Relaxed structures: VNi

One point defect at a time was put into VNi: V vacancy; Ni-on-V antisite; Ni vacancy. The perfect cell has 32 atoms. Its lattice was held, and the atoms relaxed.

VNi (P4/nmm), relaxed in r2SCAN+rVV10:
{"group": "P4/nmm", "origin": 2, "cell": {"a": 2.938, "c": 5.421}, "sites": [["Ni", "2c", 0.25, 0.25, 0.3727], ["V", "2c", 0.25, 0.25, 0.8553]]}

A neutral V vacancy in VNi (P4/nmm), 32-atom cell, relaxed in r2SCAN:
{"group": "I4mm", "cell": {"a": 8.332, "c": 10.875}, "sites": [["Ni", "2a", 0, 0, 0.0595], ["Ni", "2a", 0, 0, 0.5534], ["Ni", "4b", 0, 0.5, 0.0649], ["Ni", "8c", 0.2494, 0.2494, 0.5613], ["Ni", "8d", 0, 0.2356, 0.6946], ["Ni", "8d", 0, 0.2467, 0.1879], ["V", "2a", 0, 0, 0.3045], ["V", "4b", 0, 0.5, 0.3016], ["V", "8c", 0.2496, 0.2496, 0.8021], ["V", "8d", 0, 0.2441, 0.9435], ["V", "8d", 0, 0.2526, 0.4471]]}

A neutral V vacancy in VNi (P4/nmm), 32-atom cell, relaxed in PBEsol:
{"group": "I4mm", "cell": {"a": 8.313, "c": 10.783}, "sites": [["Ni", "2a", 0, 0, 0.0602], ["Ni", "2a", 0, 0, 0.5524], ["Ni", "4b", 0, 0.5, 0.065], ["Ni", "8c", 0.2497, 0.2497, 0.5616], ["Ni", "8d", 0, 0.2337, 0.6946], ["Ni", "8d", 0, 0.247, 0.188], ["V", "2a", 0, 0, 0.3049], ["V", "4b", 0, 0.5, 0.3015], ["V", "8c", 0.2499, 0.2499, 0.8027], ["V", "8d", 0, 0.2443, 0.9431], ["V", "8d", 0, 0.253, 0.4466]]}

A neutral V vacancy in VNi (P4/nmm), 32-atom cell, relaxed in r2SCAN+rVV10:
{"group": "I4mm", "cell": {"a": 8.31, "c": 10.841}, "sites": [["Ni", "2a", 0, 0, 0.0598], ["Ni", "2a", 0, 0, 0.5534], ["Ni", "4b", 0, 0.5, 0.0652], ["Ni", "8c", 0.2494, 0.2494, 0.5615], ["Ni", "8d", 0, 0.2346, 0.6946], ["Ni", "8d", 0, 0.2467, 0.1878], ["V", "2a", 0, 0, 0.3045], ["V", "4b", 0, 0.5, 0.3014], ["V", "8c", 0.2497, 0.2497, 0.8021], ["V", "8d", 0, 0.244, 0.9434], ["V", "8d", 0, 0.2528, 0.4471]]}

A neutral Ni-on-V antisite in VNi (P4/nmm), 32-atom cell, spin-polarized, relaxed in r2SCAN:
{"group": "I4mm", "cell": {"a": 8.332, "c": 10.875}, "sites": [["Ni", "2a", 0, 0, 0.0583], ["Ni", "2a", 0, 0, 0.565], ["Ni", "2a", 0, 0, 0.8144], ["Ni", "4b", 0, 0.5, 0.0622], ["Ni", "8c", 0.2496, 0.2496, 0.5604], ["Ni", "8d", 0, 0.2477, 0.1881], ["Ni", "8d", 0, 0.252, 0.689], ["V", "2a", 0, 0, 0.3018], ["V", "4b", 0, 0.5, 0.303], ["V", "8c", 0.2484, 0.2484, 0.8018], ["V", "8d", 0, 0.249, 0.4471], ["V", "8d", 0, 0.2507, 0.9461]]}

A neutral Ni-on-V antisite in VNi (P4/nmm), 32-atom cell, spin-polarized, relaxed in PBEsol:
{"group": "I4mm", "cell": {"a": 8.313, "c": 10.783}, "sites": [["Ni", "2a", 0, 0, 0.0576], ["Ni", "2a", 0, 0, 0.5662], ["Ni", "2a", 0, 0, 0.8135], ["Ni", "4b", 0, 0.5, 0.0625], ["Ni", "8c", 0.2494, 0.2494, 0.5605], ["Ni", "8d", 0, 0.247, 0.188], ["Ni", "8d", 0, 0.2521, 0.689], ["V", "2a", 0, 0, 0.3029], ["V", "4b", 0, 0.5, 0.3036], ["V", "8c", 0.2483, 0.2483, 0.8024], ["V", "8d", 0, 0.2489, 0.4467], ["V", "8d", 0, 0.2503, 0.9454]]}

A neutral Ni-on-V antisite in VNi (P4/nmm), 32-atom cell, spin-polarized, relaxed in r2SCAN+rVV10:
{"group": "I4mm", "cell": {"a": 8.31, "c": 10.841}, "sites": [["Ni", "2a", 0, 0, 0.0585], ["Ni", "2a", 0, 0, 0.5654], ["Ni", "2a", 0, 0, 0.8139], ["Ni", "4b", 0, 0.5, 0.0624], ["Ni", "8c", 0.2497, 0.2497, 0.5606], ["Ni", "8d", 0, 0.2477, 0.188], ["Ni", "8d", 0, 0.2518, 0.6888], ["V", "2a", 0, 0, 0.3018], ["V", "4b", 0, 0.5, 0.3031], ["V", "8c", 0.2484, 0.2484, 0.8018], ["V", "8d", 0, 0.249, 0.4471], ["V", "8d", 0, 0.2505, 0.9461]]}

A neutral Ni vacancy in VNi (P4/nmm), 32-atom cell, relaxed in r2SCAN:
{"group": "I4mm", "cell": {"a": 8.332, "c": 10.875}, "sites": [["Ni", "2a", 0, 0, 0.0598], ["Ni", "4b", 0, 0.5, 0.0625], ["Ni", "8c", 0.2484, 0.2484, 0.0611], ["Ni", "8d", 0, 0.2403, 0.6857], ["Ni", "8d", 0, 0.2494, 0.1892], ["V", "2a", 0, 0, 0.3024], ["V", "2a", 0, 0, 0.8059], ["V", "4b", 0, 0.5, 0.3017], ["V", "8c", 0.2496, 0.2496, 0.8021], ["V", "8d", 0, 0.2426, 0.4508], ["V", "8d", 0, 0.2515, 0.9467]]}

A neutral Ni vacancy in VNi (P4/nmm), 32-atom cell, relaxed in PBEsol:
{"group": "I4mm", "cell": {"a": 8.313, "c": 10.783}, "sites": [["Ni", "2a", 0, 0, 0.0594], ["Ni", "4b", 0, 0.5, 0.0632], ["Ni", "8c", 0.2484, 0.2484, 0.0612], ["Ni", "8d", 0, 0.2384, 0.6852], ["Ni", "8d", 0, 0.2488, 0.1889], ["V", "2a", 0, 0, 0.3028], ["V", "2a", 0, 0, 0.8074], ["V", "4b", 0, 0.5, 0.302], ["V", "8c", 0.2495, 0.2495, 0.8025], ["V", "8d", 0, 0.2418, 0.4505], ["V", "8d", 0, 0.252, 0.9463]]}

A neutral Ni vacancy in VNi (P4/nmm), 32-atom cell, relaxed in r2SCAN+rVV10:
{"group": "I4mm", "cell": {"a": 8.31, "c": 10.841}, "sites": [["Ni", "2a", 0, 0, 0.0599], ["Ni", "4b", 0, 0.5, 0.0628], ["Ni", "8c", 0.2483, 0.2483, 0.0613], ["Ni", "8d", 0, 0.2398, 0.6854], ["Ni", "8d", 0, 0.2493, 0.1891], ["V", "2a", 0, 0, 0.3023], ["V", "2a", 0, 0, 0.8059], ["V", "4b", 0, 0.5, 0.3016], ["V", "8c", 0.2496, 0.2496, 0.8021], ["V", "8d", 0, 0.2424, 0.4509], ["V", "8d", 0, 0.2516, 0.9467]]}
